Relaxed structures: Ga5AlAs6

Biaxial strain was applied to Ga5AlAs6 in the (001) plane. Positive strain is tensile. Indices refer to the conventional cell of the ordered crystal (Cm). On the cubic axes of the simpler crystal in which Al and Ga aren't told apart, (001) is of the type {111}. The atoms and the rest of the lattice relaxed, so that the only stress is the imposed one.

Ga5AlAs6 (Cm), relaxed in PBE (GPAW):
{"group": "Cm", "cell": {"a": 7.057, "b": 12.223, "c": 7.056, "beta": 109.46}, "sites": [["Al", "2a", 0.1667, 0, 0.5], ["As", "2a", 0.2912, 0, 0.8732], ["As", "2a", 0.2933, 0.5, 0.3756], ["As", "4b", 0.2911, 0.1659, 0.3755], ["As", "4b", 0.2917, 0.3333, 0.875], ["Ga", "2a", 0.1664, 0.5, 0.0003], ["Ga", "4b", 0.1665, 0.3333, 0.4997], ["Ga", "4b", 0.1669, 0.1665, 0.0002]]}

Ga5AlAs6 (Cm), -1.5% biaxial strain in the (001) plane, relaxed in PBE (GPAW):
{"group": "Cm", "cell": {"a": 6.951, "b": 12.039, "c": 7.089, "beta": 109.06}, "sites": [["Al", "2a", 0.1672, 0, 0.5017], ["As", "2a", 0.2907, 0, 0.8719], ["As", "2a", 0.2929, 0.5, 0.374], ["As", "4b", 0.2905, 0.1658, 0.3739], ["As", "4b", 0.2912, 0.3333, 0.8735], ["Ga", "2a", 0.167, 0.5, 0.0018], ["Ga", "4b", 0.167, 0.3333, 0.5012], ["Ga", "4b", 0.1674, 0.1666, 0.0017]]}

Ga5AlAs6 (Cm), -0.75% biaxial strain in the (001) plane, relaxed in PBE (GPAW):
{"group": "Cm", "cell": {"a": 7.004, "b": 12.131, "c": 7.073, "beta": 109.26}, "sites": [["Al", "2a", 0.1669, 0, 0.5009], ["As", "2a", 0.291, 0, 0.8726], ["As", "2a", 0.2931, 0.5, 0.3748], ["As", "4b", 0.2908, 0.1659, 0.3747], ["As", "4b", 0.2914, 0.3333, 0.8743], ["Ga", "2a", 0.1667, 0.5, 0.001], ["Ga", "4b", 0.1668, 0.3333, 0.5004], ["Ga", "4b", 0.1671, 0.1666, 0.001]]}

Ga5AlAs6 (Cm), +0.75% biaxial strain in the (001) plane, relaxed in PBE (GPAW):
{"group": "Cm", "cell": {"a": 7.11, "b": 12.314, "c": 7.041, "beta": 109.65}, "sites": [["Al", "2a", 0.1664, 0, 0.4991], ["As", "2a", 0.2914, 0, 0.8738], ["As", "2a", 0.2935, 0.5, 0.3763], ["As", "4b", 0.2914, 0.1659, 0.3762], ["As", "4b", 0.2919, 0.3333, 0.8757], ["Ga", "2a", 0.1662, 0.5, 0.9996], ["Ga", "4b", 0.1663, 0.3333, 0.4991], ["Ga", "4b", 0.1667, 0.1665, 0.9995]]}

Ga5AlAs6 (Cm), +1.5% biaxial strain in the (001) plane, relaxed in PBE (GPAW):
{"group": "Cm", "cell": {"a": 7.162, "b": 12.406, "c": 7.025, "beta": 109.85}, "sites": [["Al", "2a", 0.1661, 0, 0.4983], ["As", "2a", 0.2916, 0, 0.8743], ["As", "2a", 0.2938, 0.5, 0.3771], ["As", "4b", 0.2916, 0.1659, 0.377], ["As", "4b", 0.2922, 0.3333, 0.8765], ["Ga", "2a", 0.1659, 0.5, 0.9989], ["Ga", "4b", 0.1661, 0.3333, 0.4985], ["Ga", "4b", 0.1664, 0.1665, 0.9988]]}

Ga5AlAs6 (Cm), +1.5% biaxial strain in the (001) plane, other dimensions held, relaxed in PBE (GPAW):
{"group": "Cm", "cell": {"a": 7.162, "b": 12.406, "c": 7.068, "beta": 109.73}, "sites": [["Al", "2a", 0.1663, 0, 0.4989], ["As", "2a", 0.2914, 0, 0.8739], ["As", "2a", 0.2936, 0.5, 0.3766], ["As", "4b", 0.2914, 0.1659, 0.3765], ["As", "4b", 0.292, 0.3333, 0.876], ["Ga", "2a", 0.1661, 0.5, 0.9994], ["Ga", "4b", 0.1662, 0.3333, 0.4989], ["Ga", "4b", 0.1666, 0.1665, 0.9993]]}
